Relaxed structures: NaNbO3

In NaNbO3, every O atom was replaced by S or Se. Each began in the structure of NaNbO3, and the atoms and the lattice relaxed within its symmetry.

NaNbS3 (R3c), unstable to distortion according to a learned potential, relaxed in PBE (our DFT code):
{"group": "R3c", "cell": {"a": 6.715, "c": 16.972}, "sites": [["Na", "6a", 0, 0, 0.276], ["Nb", "6a", 0, 0, 0.0172], ["S", "18b", 0.0782, 0.3371, 0.5785]]}

NaNbS3 (R3c), unstable to distortion according to a learned potential, relaxed in r2SCAN (our DFT code):
{"group": "R3c", "cell": {"a": 6.67, "c": 16.98}, "sites": [["Na", "6a", 0, 0, 0.28], ["Nb", "6a", 0, 0, 0.0168], ["S", "18b", 0.0738, 0.3369, 0.5773]]}

NaNbSe3 (R3c), unstable to distortion according to a learned potential, relaxed in PBEsol (VASP):
{"group": "R3c", "cell": {"a": 6.947, "c": 17.243}, "sites": [["Na", "6a", 0, 0, 0.2266], ["Nb", "6a", 0, 0, 0.0265], ["Se", "18b", 0.0734, 0.3409, 0.5918]]}

NaNbSe3 (R3c), unstable to distortion according to a learned potential, relaxed in PBE (our DFT code):
{"group": "R3c", "cell": {"a": 7.028, "c": 17.785}, "sites": [["Na", "6a", 0, 0, 0.2757], ["Nb", "6a", 0, 0, 0.4701], ["Se", "18b", 0.0058, 0.4057, 0.7414]]}

NaNbSe3 (R3c), unstable to distortion according to a learned potential, relaxed in r2SCAN (our DFT code):
{"group": "R3c", "cell": {"a": 6.981, "c": 17.756}, "sites": [["Na", "6a", 0, 0, 0.2771], ["Nb", "6a", 0, 0, 0.4698], ["Se", "18b", 0.0044, 0.402, 0.741]]}
